Relaxed structures: PbTi2SnO6

In PbTi2SnO6, every O atom was replaced by S or Se. Each began in the structure of PbTi2SnO6, and the atoms and the lattice relaxed within its symmetry.

PbTi2SnS6 (P4/mmm), unstable to distortion according to a learned potential, relaxed in PBEsol (VASP):
{"group": "P4/mmm", "cell": {"a": 4.691, "c": 9.389}, "sites": [["Pb", "1b", 0, 0, 0.5], ["S", "1c", 0.5, 0.5, 0], ["S", "1d", 0.5, 0.5, 0.5], ["S", "4i", 0, 0.5, 0.2464], ["Sn", "1a", 0, 0, 0], ["Ti", "2h", 0.5, 0.5, 0.2492]]}

PbTi2SnSe6 (P4/mmm), unstable to distortion according to a learned potential, relaxed in PBEsol (VASP):
{"group": "P4/mmm", "cell": {"a": 4.901, "c": 9.93}, "sites": [["Pb", "1b", 0, 0, 0.5], ["Se", "1c", 0.5, 0.5, 0], ["Se", "1d", 0.5, 0.5, 0.5], ["Se", "4i", 0, 0.5, 0.2462], ["Sn", "1a", 0, 0, 0], ["Ti", "2h", 0.5, 0.5, 0.2496]]}

PbTi2SnSe6 (P4/mmm), unstable to distortion according to a learned potential, relaxed in PBE (CP2K):
{"group": "P4/mmm", "cell": {"a": 5.001, "c": 10.069}, "sites": [["Pb", "1b", 0, 0, 0.5], ["Se", "1c", 0.5, 0.5, 0], ["Se", "1d", 0.5, 0.5, 0.5], ["Se", "4i", 0, 0.5, 0.2466], ["Sn", "1a", 0, 0, 0], ["Ti", "2h", 0.5, 0.5, 0.2496]]}
